Relaxed structures from a DFT study of Cl on P's site in InP (F-43m)

They can include metastable forms and reference structures, such as a clean host or a free molecule. Learned potentials proposed many of the starting structures, and made any amorphous part.

A periodic cell (ClIn27P26, charge +2), relaxed in r2SCAN+rVV10:
54
Lattice="-8.8286 0 8.8286 0 8.8286 8.8286 -8.8286 8.8286 0" pbc="T T T"
In -5.882 2.942 2.943
In -2.943 5.889 2.955
In -0.185 3.142 3.127
In -5.71 8.661 3.116
P -4.413 4.405 4.412
P -7.387 7.341 4.425
P -10.306 10.267 4.425
In -2.941 2.953 5.887
In -11.77 5.9 5.883
In -5.87 5.887 5.884
In -0.009 5.889 5.888
In -8.814 8.843 5.917
In -2.94 8.809 5.885
In -5.888 11.768 5.924
P -7.4 4.426 7.338
P -13.231 10.265 7.347
P -10.302 7.363 7.351
P -4.415 7.355 7.364
P -7.349 10.298 7.371
P -10.292 13.233 7.361
In -5.702 3.137 8.641
In -0.166 8.671 8.656
In -8.825 5.929 8.829
In -2.937 5.887 8.816
In -11.738 8.841 8.838
In -5.884 8.83 8.832
In -8.825 11.771 8.83
In -2.983 11.77 8.829
In -5.895 14.684 8.837
P -10.316 4.427 10.256
P -13.231 7.342 10.266
P -7.355 7.363 10.3
Cl -16.175 10.245 10.298
P -10.286 10.298 10.303
P -4.421 10.299 10.298
P -7.352 13.226 10.302
P -13.224 13.252 10.339
P -10.304 16.173 10.331
In -5.887 5.926 11.766
In -8.823 8.831 11.768
In -2.969 8.841 11.76
In -11.732 11.768 11.767
In -8.816 14.685 11.759
P -10.29 7.355 13.238
P -7.357 10.299 13.231
P -10.303 13.256 13.244
P -13.235 16.19 13.244
P -13.225 10.336 13.259
P -16.141 13.253 13.26
In -5.893 8.84 14.679
In -8.827 11.77 14.67
P -10.314 10.339 16.169
P -13.237 13.255 16.18
P -16.149 16.173 16.176

A periodic cell (ClIn27P26), relaxed in r2SCAN+rVV10:
54
Lattice="-8.8286 0 8.8286 0 8.8286 8.8286 -8.8286 8.8286 0" pbc="T T T"
In -5.887 5.891 0.005
In -2.868 0.11 2.938
In -5.881 2.957 2.945
In -8.816 5.893 2.94
In -2.87 5.817 2.97
In -5.606 8.477 3.216
P -10.114 10.458 4.233
P -4.395 4.389 4.432
P -7.358 7.268 4.52
In -0.028 5.825 5.814
In -8.824 8.935 5.815
In -8.815 2.999 5.881
In -11.771 5.972 5.883
In -11.762 11.711 5.889
In -5.887 0.111 5.956
In -5.853 5.817 5.958
P -10.339 7.516 7.314
P -7.338 10.335 7.349
P -10.308 13.224 7.347
P -7.403 4.46 7.392
P -4.409 7.377 7.353
P -13.42 10.46 7.539
In -0.276 8.476 8.549
In -11.772 2.997 8.842
In -3.009 5.827 8.801
In -8.889 6.015 8.765
In -11.84 8.935 8.827
In -5.89 8.855 8.827
In -8.824 11.788 8.829
In -6.271 3.067 9.221
P -10.259 4.458 10.254
P -13.135 7.266 10.291
P -7.358 7.39 10.299
Cl -16.181 9.188 10.295
P -10.306 10.335 10.313
P -4.408 10.329 10.284
P -13.278 13.3 10.345
P -7.351 13.252 10.302
P -10.394 16.096 10.313
In -8.429 3.068 11.384
In -5.821 6.028 11.831
In -8.83 8.856 11.765
In -11.77 11.834 11.754
P -10.304 7.377 13.243
P -13.248 10.342 13.234
P -7.371 10.33 13.246
P -16.135 13.302 13.206
P -10.319 13.28 13.262
P -13.196 16.352 13.287
In -11.775 8.865 14.709
In -14.727 11.834 14.712
P -16.172 16.096 16.084
P -10.296 10.336 16.187
P -13.218 13.278 16.164

A periodic cell (ClIn27P26, charge +1, atomic moments summing to 0.5 μB), relaxed in r2SCAN+rVV10:
54
Lattice="-8.8286 0 8.8286 0 8.8286 8.8286 -8.8286 8.8286 0" pbc="T T T"
In -2.96 0.021 2.937
In -5.88 2.951 2.939
In -0.1 3.05 3.037
In -5.721 8.656 3.102
P -4.409 4.412 4.41
P -7.384 7.335 4.431
P -10.304 10.293 4.414
In -5.884 0.024 5.859
In -2.939 2.947 5.882
In -11.772 5.904 5.878
In -5.873 5.882 5.886
In -0.006 5.885 5.878
In -8.829 8.85 5.897
In -2.94 8.819 5.881
In -5.898 11.781 5.899
P -7.379 4.427 7.342
P -10.301 7.366 7.348
P -13.238 10.295 7.345
P -4.413 7.358 7.357
P -7.353 10.301 7.359
P -10.296 13.241 7.353
In -5.786 3.05 8.723
In -0.158 8.672 8.663
In -8.826 5.917 8.821
In -2.942 5.884 8.818
In -5.884 8.834 8.824
In -11.754 8.852 8.818
In -8.829 11.777 8.82
In -2.966 11.785 8.831
In -5.894 14.698 8.825
P -10.304 4.428 10.271
P -13.22 7.338 10.265
P -7.357 7.367 10.295
Cl -16.177 10.125 10.304
P -10.292 10.303 10.296
P -4.419 10.304 10.292
P -7.354 13.234 10.294
P -13.237 13.257 10.314
P -10.316 16.173 10.321
In -11.765 5.884 11.773
In -5.889 5.915 11.763
In -8.827 8.837 11.765
In -11.753 11.781 11.753
In -8.823 14.696 11.755
P -10.294 7.359 13.234
P -7.356 10.307 13.228
P -16.166 13.257 13.244
P -10.306 13.251 13.238
P -13.241 16.195 13.237
P -13.227 10.33 13.253
In -8.82 11.785 14.681
P -10.315 10.338 16.163
P -13.24 13.251 16.172
P -16.158 16.174 16.16

A periodic cell (ClIn27P26), relaxed in r2SCAN+rVV10:
54
Lattice="-8.8286 0 8.8286 0 8.8286 8.8286 -8.8286 8.8286 0" pbc="T T T"
In -2.896 0.095 2.927
In -2.885 5.786 2.954
In -5.628 8.453 3.192
P -10.136 10.442 4.213
P -4.42 4.367 4.413
P -7.392 7.257 4.488
In -0.05 5.793 5.79
In -8.855 8.917 5.796
In -5.913 0.086 5.942
In -5.88 5.804 5.93
In -11.795 5.947 5.866
In -11.79 11.69 5.874
P -4.433 7.355 7.334
P -10.367 7.493 7.295
P -7.365 10.312 7.33
P -10.334 13.203 7.329
P -7.43 4.442 7.37
P -13.439 10.437 7.519
In -0.288 8.457 8.53
In -8.915 5.996 8.748
In -11.795 2.973 8.823
In -3.026 5.815 8.788
In -5.914 8.833 8.807
In -11.868 8.907 8.814
In -8.852 11.764 8.81
In -5.91 14.697 8.814
In -6.291 3.051 9.197
P -10.28 4.433 10.233
Cl -16.077 9.167 10.155
P -13.149 7.227 10.278
P -7.38 7.368 10.28
P -10.331 10.31 10.295
P -4.434 10.308 10.266
P -7.376 13.227 10.283
P -13.298 13.282 10.331
P -10.408 16.092 10.3
In -8.449 3.044 11.359
In -8.854 8.831 11.748
In -11.794 11.808 11.736
In -8.843 14.695 11.746
In -5.847 6.007 11.817
In -5.908 11.762 11.756
P -10.325 7.351 13.228
P -13.27 10.316 13.214
P -7.396 10.306 13.229
P -16.157 13.274 13.185
P -10.343 13.258 13.243
P -13.22 16.33 13.271
In -11.795 8.841 14.69
In -14.749 11.807 14.694
In -8.84 11.804 14.69
P -13.241 13.251 16.146
P -16.199 16.061 16.057
P -10.317 10.312 16.169

A periodic cell (ClIn27P26), relaxed in r2SCAN+rVV10:
54
Lattice="-8.8286 0 8.8286 0 8.8286 8.8286 -8.8286 8.8286 0" pbc="T T T"
In -5.966 5.97 0.002
In -0.118 0.382 0.382
In -0.12 2.517 2.525
In -5.884 2.97 2.944
In -2.841 5.815 2.991
In -5.522 8.575 3.203
P -4.417 4.431 4.434
P -7.386 7.385 4.404
P -10.35 10.254 4.381
In -2.853 2.984 5.818
In -5.901 5.924 5.881
In -8.876 8.861 5.893
In -5.969 0.026 5.972
P -10.319 7.346 7.344
P -13.118 10.299 7.263
P -7.364 4.431 7.357
P -4.418 7.374 7.364
P -7.381 10.302 7.351
P -10.277 13.268 7.364
In -5.514 3.226 8.559
In -8.855 5.907 8.842
In -2.885 5.963 8.824
In -5.894 8.862 8.832
In -8.829 11.786 8.835
In -11.757 8.833 8.854
Cl -15.08 10.066 10.055
P -10.312 4.393 10.259
P -13.123 7.233 10.312
P -7.37 7.372 10.29
P -10.288 10.303 10.311
P -4.427 10.322 10.302
P -13.163 13.328 10.345
P -7.375 13.262 10.318
P -10.355 16.228 10.373
In -6.002 5.824 11.78
In -8.82 8.84 11.788
In -3.084 8.784 11.846
In -11.741 11.775 11.78
In -8.864 14.728 11.761
P -16.367 13.062 13.047
P -10.267 7.359 13.273
P -13.162 10.336 13.336
P -7.36 10.329 13.252
P -10.318 13.281 13.27
P -13.405 16.146 13.292
In -14.824 11.807 14.637
In -8.846 11.788 14.706
In -17.588 14.721 14.727
In -11.842 14.738 14.719
In -11.697 8.832 14.788
P -13.381 13.29 16.142
P -10.321 10.381 16.213
P -16.327 16.357 16.355
In -11.87 11.863 17.603

A periodic cell (ClIn64P63, charge +2), relaxed in r2SCAN+rVV10:
128
Lattice="-11.7714 0 11.7714 0 11.7714 11.7714 -11.7714 11.7714 0" pbc="T T T"
In -5.899 2.951 2.948
In -8.822 5.875 2.949
In -2.962 5.907 2.953
In -5.869 8.814 2.953
In -0.193 3.141 3.134
In -8.652 11.598 3.119
P -4.415 4.413 4.413
P -7.358 7.357 4.413
P -10.332 10.286 4.428
P -13.257 13.21 4.429
In -8.823 2.951 5.871
In -2.961 2.955 5.905
In -5.884 5.891 5.888
In -0.01 5.907 5.905
In -14.715 8.833 5.885
In -8.818 8.814 5.903
In -2.946 8.829 5.889
In -11.763 11.781 5.929
In -5.869 11.763 5.902
In -8.833 14.712 5.931
P -7.358 4.413 7.356
P -10.31 7.358 7.356
P -4.413 7.357 7.358
P -13.246 10.299 7.359
P -7.358 10.303 7.359
P -16.185 13.234 7.358
P -10.298 13.245 7.382
P -13.24 16.184 7.359
In -5.867 2.954 8.81
In -14.718 5.894 8.824
In -8.818 5.907 8.809
In -2.944 5.891 8.827
In -17.657 8.833 8.826
In -11.769 8.838 8.831
In -5.882 8.829 8.826
In -0.01 8.815 8.811
In -14.709 11.775 8.834
In -8.821 11.768 8.843
In -2.96 11.764 8.811
In -11.777 14.722 8.844
In -5.891 14.717 8.832
In -8.83 17.655 8.835
P -10.339 4.431 10.282
P -13.249 7.364 10.293
P -7.358 7.359 10.301
P -16.184 10.299 10.296
P -10.302 10.302 10.301
P -4.415 10.303 10.301
P -19.114 13.209 10.285
P -13.241 13.241 10.302
P -7.358 13.248 10.301
P -16.184 16.184 10.302
P -10.296 16.186 10.302
P -13.24 19.129 10.302
In -8.639 3.138 11.578
In -0.175 11.601 11.594
In -11.768 5.936 11.774
In -5.867 5.906 11.761
In -14.711 8.838 11.773
In -8.822 8.844 11.765
In -2.959 8.815 11.761
In -17.615 11.78 11.779
In -11.768 11.776 11.774
In -5.899 11.768 11.765
In -14.7 14.722 11.766
In -8.832 14.714 11.775
In -2.99 14.713 11.773
In -11.777 17.647 11.765
In -5.893 17.656 11.773
In -8.835 20.56 11.777
P -13.26 4.431 13.203
P -16.187 7.359 13.232
P -10.3 7.381 13.242
P -19.115 10.286 13.21
P -13.242 10.302 13.24
P -7.357 10.302 13.245
Cl -22.066 13.205 13.241
P -16.163 13.244 13.244
P -10.3 13.242 13.243
P -4.437 13.245 13.241
P -13.241 16.186 13.246
P -7.358 16.186 13.24
P -10.299 19.107 13.243
P -19.113 16.201 13.28
P -16.184 19.13 13.253
P -13.255 22.059 13.275
In -8.834 5.934 14.708
In -11.778 8.844 14.72
In -5.889 8.837 14.712
In -14.701 11.768 14.72
In -8.831 11.776 14.711
In -2.985 11.781 14.706
In -17.613 14.712 14.71
In -11.768 14.713 14.71
In -14.707 17.655 14.712
In -11.765 20.561 14.707
P -13.242 7.359 16.185
P -16.184 10.303 16.185
P -10.298 10.302 16.184
P -13.242 13.248 16.184
P -7.358 13.241 16.184
P -19.114 13.28 16.2
P -22.033 16.202 16.202
P -16.183 16.194 16.19
P -10.302 16.186 16.183
P -19.124 19.135 16.189
P -13.247 19.129 16.189
P -16.187 22.071 16.188
In -11.779 11.768 17.642
In -11.769 17.656 17.649
In -8.831 8.837 17.652
In -5.89 11.776 17.651
In -14.71 14.716 17.651
In -17.655 17.665 17.658
P -13.242 10.303 19.127
P -10.302 13.245 19.104
P -16.186 13.255 19.128
P -19.123 16.194 19.132
P -13.25 16.195 19.122
P -22.061 19.13 19.13
P -16.186 19.135 19.127
P -19.125 22.071 19.125
In -8.837 11.781 20.555
In -11.769 14.713 20.552
P -13.257 13.282 22.056
P -16.19 16.195 22.064
P -19.124 19.129 22.067
P -22.038 22.059 22.057

A periodic cell (ClIn64P63), relaxed in r2SCAN+rVV10:
128
Lattice="-11.7714 0 11.7714 0 11.7714 11.7714 -11.7714 11.7714 0" pbc="T T T"
In -2.942 2.96 0.019
In -2.916 5.86 2.946
In -14.64 11.84 2.945
In -5.81 8.725 2.959
In -8.553 11.39 3.215
P -13.015 13.364 4.19
P -4.386 4.383 4.408
P -7.333 7.305 4.437
P -10.309 10.178 4.519
In -11.772 11.839 5.815
In -14.615 14.66 5.79
In -5.864 5.821 5.906
In -0.002 5.864 5.861
In -2.946 8.812 5.887
In -14.708 8.859 5.881
In -17.641 11.793 5.901
In -5.88 11.761 5.891
In -8.81 8.726 5.961
P -13.233 10.361 7.316
P -10.291 13.24 7.35
P -13.233 16.157 7.331
P -7.363 4.384 7.384
P -10.321 7.314 7.401
P -4.413 7.332 7.357
P -7.354 10.282 7.357
P -16.184 13.289 7.358
In -11.752 2.961 8.828
In -14.72 5.912 8.822
In -5.883 8.812 8.826
In -17.661 8.859 8.834
In -11.775 8.881 8.795
In -14.727 11.792 8.814
In -8.824 11.77 8.822
In -2.951 11.76 8.819
In -11.765 14.71 8.823
In -14.734 17.594 8.809
In -11.787 20.5 8.754
In -8.825 5.86 8.855
In -20.597 11.84 8.901
In -17.752 14.661 8.926
P -10.336 4.451 10.307
P -13.282 7.444 10.26
P -7.36 7.356 10.303
P -10.294 10.309 10.299
P -4.413 10.282 10.298
P -16.226 10.361 10.308
P -13.244 13.246 10.298
P -7.349 13.24 10.293
P -16.211 16.157 10.308
P -10.291 16.179 10.294
P -13.264 19.079 10.278
P -19.352 13.364 10.526
In -0.274 11.389 11.497
In -11.827 5.958 11.715
In -5.91 5.864 11.769
In -8.836 8.827 11.779
In -14.747 8.881 11.767
In -17.727 11.839 11.768
In -11.774 11.777 11.768
In -5.879 11.769 11.767
In -14.719 14.71 11.776
In -8.825 14.708 11.768
In -11.779 17.635 11.763
In -14.787 20.501 11.756
In -8.836 20.564 11.781
In -9.229 3.076 12.176
P -13.234 4.45 13.207
P -16.141 7.313 13.221
P -10.3 7.347 13.243
P -19.023 10.177 13.231
P -13.244 10.309 13.248
P -7.355 10.308 13.239
Cl -22.068 12.101 13.24
P -16.193 13.24 13.249
P -10.299 13.242 13.243
P -4.406 13.237 13.237
P -7.349 16.177 13.236
P -10.298 19.093 13.244
P -19.135 16.227 13.28
P -13.248 16.179 13.25
P -16.227 19.089 13.265
P -13.342 21.949 13.257
In -11.364 3.077 14.313
In -11.764 8.827 14.706
In -5.849 8.885 14.72
In -14.721 11.769 14.718
In -8.825 11.777 14.717
In -17.657 14.736 14.694
In -11.774 14.708 14.717
In -5.879 14.709 14.71
In -14.72 17.648 14.727
In -8.82 17.633 14.723
In -11.759 20.564 14.707
In -20.542 17.737 14.771
P -13.239 7.356 16.182
P -16.187 10.282 16.187
P -10.305 10.309 16.187
P -13.251 13.24 16.193
P -7.354 13.244 16.189
P -19.13 13.251 16.183
P -22.033 16.229 16.179
P -16.197 16.182 16.202
P -10.307 16.177 16.193
P -13.251 19.123 16.196
P -19.085 19.22 16.228
P -16.141 22.135 16.18
In -8.823 8.885 17.692
In -11.777 11.769 17.662
In -20.619 14.736 17.656
In -14.719 14.714 17.66
In -8.833 14.709 17.663
In -11.783 17.646 17.665
In -17.65 17.686 17.664
P -13.245 10.281 19.129
P -16.187 13.229 19.127
P -10.306 13.237 19.136
P -19.111 16.182 19.117
P -13.259 16.18 19.141
P -22.048 19.089 19.086
P -16.184 19.165 19.129
P -19.134 22.134 19.172
In -17.653 14.714 20.595
In -20.587 17.648 20.593
P -22.058 21.949 21.969
P -13.242 13.248 22.072
P -16.172 16.179 22.055
P -19.117 19.122 22.062
In -17.649 17.645 23.531

A periodic cell (ClIn64P63, charge +1, atomic moments summing to 0.5 μB), relaxed in r2SCAN+rVV10:
128
Lattice="-11.7714 0 11.7714 0 11.7714 11.7714 -11.7714 11.7714 0" pbc="T T T"
In -5.896 2.951 2.946
In -8.823 5.878 2.949
In -2.949 5.893 2.946
In -5.869 8.811 2.948
In -0.13 3.075 3.071
In -8.667 11.594 3.105
P -4.414 4.415 4.412
P -7.356 7.356 4.415
P -10.33 10.275 4.436
P -13.256 13.22 4.427
In -5.889 0.005 5.882
In -8.825 2.951 5.875
In -2.953 2.95 5.894
In -5.884 5.886 5.887
In -0.007 5.894 5.891
In -14.716 8.831 5.884
In -8.823 8.81 5.903
In -2.945 8.829 5.885
In -11.769 11.779 5.914
In -5.875 11.767 5.897
In -8.836 14.711 5.914
P -7.36 4.415 7.357
P -10.306 7.353 7.361
P -4.415 7.358 7.357
P -13.247 10.299 7.358
P -7.358 10.3 7.357
P -16.187 13.241 7.357
P -10.302 13.244 7.375
P -13.243 16.186 7.356
In -5.878 2.951 8.819
In -8.824 5.893 8.822
In -2.946 5.886 8.826
In -17.659 8.831 8.826
In -11.771 8.833 8.83
In -5.886 8.828 8.828
In -0.007 8.814 8.811
In -14.714 11.774 8.829
In -8.824 11.768 8.836
In -2.954 11.768 8.817
In -11.778 14.721 8.838
In -5.89 14.715 8.83
In -8.831 17.655 8.829
P -10.332 4.427 10.286
P -13.249 7.363 10.294
P -7.36 7.358 10.3
P -16.185 10.3 10.296
P -10.303 10.303 10.299
P -4.415 10.301 10.299
P -19.117 13.22 10.286
P -13.244 13.241 10.3
P -7.358 13.246 10.299
P -16.188 16.186 10.301
P -10.299 16.186 10.3
P -13.245 19.129 10.298
In -8.701 3.076 11.641
In -0.163 11.599 11.609
In -11.77 5.919 11.773
In -5.881 5.893 11.765
In -14.714 8.834 11.771
In -8.825 8.839 11.765
In -2.961 8.812 11.765
In -17.63 11.78 11.773
In -11.771 11.775 11.772
In -5.895 11.768 11.764
In -14.706 14.721 11.765
In -8.831 14.714 11.771
In -2.975 14.713 11.776
In -11.779 17.649 11.764
In -5.888 17.655 11.771
In -8.835 20.567 11.775
P -13.255 4.427 13.212
P -16.183 7.354 13.236
P -10.301 7.376 13.242
P -19.108 10.277 13.213
P -13.245 10.303 13.24
P -7.359 10.303 13.243
Cl -22.066 13.114 13.245
P -16.168 13.245 13.241
P -10.302 13.245 13.242
P -4.434 13.244 13.242
P -13.244 16.186 13.244
P -7.359 16.187 13.239
P -16.191 19.125 13.247
P -10.301 19.108 13.242
P -19.118 16.199 13.271
P -13.265 22.049 13.271
In -8.833 5.918 14.712
In -11.778 8.839 14.718
In -5.889 8.835 14.712
In -14.708 11.768 14.719
In -8.832 11.775 14.711
In -2.973 11.781 14.711
In -17.63 14.711 14.708
In -11.772 14.714 14.712
In -14.714 17.655 14.712
In -11.768 20.566 14.708
P -13.244 7.358 16.183
P -16.187 10.301 16.185
P -10.3 10.303 16.184
P -13.245 13.246 16.184
P -7.36 13.243 16.183
P -19.118 13.267 16.197
P -22.044 16.198 16.197
P -16.186 16.189 16.188
P -10.304 16.187 16.183
P -19.125 19.136 16.189
P -13.248 19.125 16.188
P -16.19 22.072 16.187
In -11.779 11.769 17.648
In -8.832 8.834 17.654
In -14.714 14.714 17.653
In -17.657 17.66 17.657
In -11.772 17.655 17.654
P -13.244 10.301 19.128
P -16.186 13.248 19.128
P -10.301 13.245 19.108
P -19.127 16.189 19.129
P -13.249 16.189 19.124
P -22.068 19.126 19.124
P -16.188 19.133 19.126
P -19.127 22.072 19.124
In -8.833 11.781 20.569
In -11.768 14.712 20.567
In -14.718 17.661 20.596
P -22.043 22.05 22.05
P -13.255 13.271 22.059
P -16.189 16.189 22.066
P -19.127 19.125 22.067

A periodic cell (ClIn27P26), relaxed in r2SCAN+rVV10:
54
Lattice="-8.8286 0 8.8286 0 8.8286 8.8286 -8.8286 8.8286 0" pbc="T T T"
In -2.857 2.98 0.136
In -5.861 5.969 0.116
In -5.879 2.959 2.969
In -8.812 5.889 2.994
In -11.771 8.861 3.01
In -6.293 9.237 3.116
In -8.422 11.366 3.094
P -4.396 4.43 4.421
P -7.42 7.381 4.492
P -10.26 10.253 4.487
In -2.873 2.962 5.833
In -0.03 5.81 5.822
In -2.993 8.82 5.841
In -5.87 5.944 5.853
In -11.768 5.897 5.98
In -8.896 8.776 6.039
P -7.391 4.482 7.32
P -13.134 10.28 7.277
P -4.412 7.364 7.385
P -7.351 10.309 7.396
P -10.307 13.246 7.386
P -10.328 7.305 7.536
In -5.612 3.203 8.496
In -0.239 8.571 8.5
In -11.852 8.811 8.949
In -5.883 8.85 8.865
In -8.825 11.782 8.859
In -11.763 14.737 8.864
In -8.841 5.806 8.974
Cl -15.82 9.941 9.247
P -7.341 7.354 10.337
P -10.303 10.301 10.327
P -4.399 10.303 10.344
P -13.236 13.246 10.339
P -7.359 13.256 10.336
P -10.286 16.203 10.352
P -10.097 4.217 10.519
P -13.395 7.508 10.498
In -11.771 5.88 11.716
In -8.835 8.825 11.791
In -11.753 11.77 11.809
In -14.722 14.726 11.826
P -10.318 7.338 13.237
P -7.351 10.293 13.254
P -13.254 10.37 13.297
P -16.135 13.217 13.291
P -10.316 13.266 13.285
P -13.217 16.169 13.286
In -8.823 11.769 14.704
In -14.726 17.65 14.728
In -14.653 11.851 14.839
P -10.37 10.333 16.145
P -16.182 16.05 16.104
P -13.193 13.276 16.347

A periodic cell (ClIn27P26, charge +2), relaxed in HSE06:
54
Lattice="-8.8286 0 8.8286 0 8.8286 8.8286 -8.8286 8.8286 0" pbc="T T T"
In -5.882 2.942 2.943
In -2.943 5.889 2.955
In -0.185 3.142 3.127
In -5.71 8.661 3.116
P -4.413 4.405 4.412
P -7.387 7.341 4.425
P -10.306 10.267 4.425
In -2.941 2.953 5.887
In -11.77 5.9 5.883
In -5.87 5.887 5.884
In -0.009 5.889 5.888
In -8.814 8.843 5.917
In -2.94 8.809 5.885
In -5.888 11.768 5.924
P -7.4 4.426 7.338
P -13.231 10.265 7.347
P -10.302 7.363 7.351
P -4.415 7.355 7.364
P -7.349 10.298 7.371
P -10.292 13.233 7.361
In -5.702 3.137 8.641
In -0.166 8.671 8.656
In -8.825 5.929 8.829
In -2.937 5.887 8.816
In -11.738 8.841 8.838
In -5.884 8.83 8.832
In -8.825 11.771 8.83
In -2.983 11.77 8.829
In -5.895 14.684 8.837
P -10.316 4.427 10.256
P -13.231 7.342 10.266
P -7.355 7.363 10.3
Cl -16.175 10.245 10.298
P -10.286 10.298 10.303
P -4.421 10.299 10.298
P -7.352 13.226 10.302
P -13.224 13.252 10.339
P -10.304 16.173 10.331
In -5.887 5.926 11.766
In -8.823 8.831 11.768
In -2.969 8.841 11.76
In -11.732 11.768 11.767
In -8.816 14.685 11.759
P -10.29 7.355 13.238
P -7.357 10.299 13.231
P -10.303 13.256 13.244
P -13.235 16.19 13.244
P -13.225 10.336 13.259
P -16.141 13.253 13.26
In -5.893 8.84 14.679
In -8.827 11.77 14.67
P -10.314 10.339 16.169
P -13.237 13.255 16.18
P -16.149 16.173 16.176

A periodic cell (ClIn27P26, charge +1, net moment 1 μB), relaxed in HSE06:
54
Lattice="-8.8286 0 8.8286 0 8.8286 8.8286 -8.8286 8.8286 0" pbc="T T T"
In -2.96 0.021 2.937
In -5.88 2.951 2.939
In -0.1 3.05 3.037
In -5.721 8.656 3.102
P -4.409 4.412 4.41
P -7.384 7.335 4.431
P -10.304 10.293 4.414
In -5.884 0.024 5.859
In -2.939 2.947 5.882
In -11.772 5.904 5.878
In -5.873 5.882 5.886
In -0.006 5.885 5.878
In -8.829 8.85 5.897
In -2.94 8.819 5.881
In -5.898 11.781 5.899
P -7.379 4.427 7.342
P -10.301 7.366 7.348
P -13.238 10.295 7.345
P -4.413 7.358 7.357
P -7.353 10.301 7.359
P -10.296 13.241 7.353
In -5.786 3.05 8.723
In -0.158 8.672 8.663
In -8.826 5.917 8.821
In -2.942 5.884 8.818
In -5.884 8.834 8.824
In -11.754 8.852 8.818
In -8.829 11.777 8.82
In -2.966 11.785 8.831
In -5.894 14.698 8.825
P -10.304 4.428 10.271
P -13.22 7.338 10.265
P -7.357 7.367 10.295
Cl -16.177 10.125 10.304
P -10.292 10.303 10.296
P -4.419 10.304 10.292
P -7.354 13.234 10.294
P -13.237 13.257 10.314
P -10.316 16.173 10.321
In -11.765 5.884 11.773
In -5.889 5.915 11.763
In -8.827 8.837 11.765
In -11.753 11.781 11.753
In -8.823 14.696 11.755
P -10.294 7.359 13.234
P -7.356 10.307 13.228
P -16.166 13.257 13.244
P -10.306 13.251 13.238
P -13.241 16.195 13.237
P -13.227 10.33 13.253
In -8.82 11.785 14.681
P -10.315 10.338 16.163
P -13.24 13.251 16.172
P -16.158 16.174 16.16

A periodic cell (ClIn27P26), relaxed in HSE06:
54
Lattice="-8.8286 0 8.8286 0 8.8286 8.8286 -8.8286 8.8286 0" pbc="T T T"
In -5.891 5.894 0.007
In -5.876 2.954 2.95
In -8.815 5.894 2.937
In -2.863 0.117 2.957
In -2.876 5.82 2.966
In -5.615 8.481 3.208
P -10.11 10.481 4.231
P -4.387 4.385 4.438
P -7.365 7.277 4.521
In -0.021 5.825 5.82
In -8.841 8.942 5.81
In -8.816 2.994 5.881
In -11.77 5.974 5.884
In -11.766 11.693 5.887
In -5.871 0.117 5.96
In -5.858 5.819 5.951
P -10.334 7.509 7.32
P -7.347 10.33 7.346
P -10.318 13.218 7.335
P -7.402 4.458 7.389
P -4.41 7.372 7.357
P -13.424 10.48 7.542
In -0.268 8.479 8.557
In -11.771 2.993 8.839
In -3.003 5.825 8.806
In -8.886 6.007 8.769
In -11.844 8.942 8.812
In -5.887 8.86 8.828
In -8.832 11.787 8.822
In -6.274 3.078 9.222
P -10.263 4.456 10.254
P -13.133 7.276 10.285
P -7.357 7.391 10.296
Cl -16.181 9.185 10.296
P -10.309 10.33 10.306
P -4.4 10.327 10.292
P -7.352 13.242 10.302
P -13.276 13.296 10.346
P -10.398 16.107 10.318
In -8.429 3.078 11.38
In -5.826 6.021 11.828
In -8.828 8.859 11.767
In -11.769 11.828 11.753
P -10.3 7.372 13.243
P -13.247 10.335 13.234
P -16.134 13.296 13.208
P -7.365 10.327 13.253
P -10.317 13.281 13.26
P -13.201 16.343 13.282
In -11.775 8.857 14.709
In -14.727 11.827 14.715
P -16.166 16.107 16.081
P -10.296 10.328 16.186
P -13.22 13.28 16.167

A periodic cell (ClIn27P26, charge +1, net moment 1 μB), relaxed in HSE06:
54
Lattice="-8.8286 0 8.8286 0 8.8286 8.8286 -8.8286 8.8286 0" pbc="T T T"
In -2.954 2.973 0.025
In -5.885 2.949 2.946
In -2.958 0.042 2.965
In -0.005 2.961 2.954
In -2.927 5.87 2.97
In -5.699 8.645 3.108
P -4.426 4.414 4.425
P -7.392 7.357 4.434
P -10.308 10.327 4.421
In -2.94 2.955 5.887
In -11.781 5.908 5.893
In -5.885 5.901 5.892
In -0.019 5.869 5.876
In -2.952 8.828 5.891
In -8.85 8.873 5.898
In -5.912 11.802 5.898
P -13.23 10.283 7.347
P -7.397 4.441 7.35
P -10.297 7.367 7.354
P -4.426 7.372 7.376
P -7.358 10.31 7.36
P -10.308 13.246 7.376
In -0.161 8.653 8.647
In -5.72 3.118 8.658
In -2.951 5.898 8.836
In -11.755 8.839 8.836
In -5.896 8.852 8.841
In -8.831 11.778 8.828
In -5.889 14.699 8.832
In -8.853 5.916 8.854
Cl -15.926 9.994 10.056
P -10.303 4.425 10.311
P -13.205 7.317 10.285
P -7.36 7.366 10.302
P -10.297 10.302 10.304
P -4.414 10.312 10.302
P -7.355 13.238 10.301
P -13.242 13.264 10.342
P -10.318 16.189 10.335
In -5.911 5.918 11.794
In -8.831 8.832 11.773
In -11.746 11.778 11.767
In -8.82 14.702 11.761
P -7.362 10.303 13.241
P -16.192 13.256 13.248
P -10.307 13.263 13.249
P -13.242 16.198 13.245
P -10.299 7.368 13.25
P -13.236 10.338 13.258
In -5.896 8.842 14.699
In -8.827 11.779 14.687
P -10.317 10.336 16.177
P -13.239 13.244 16.183
P -16.169 16.151 16.155
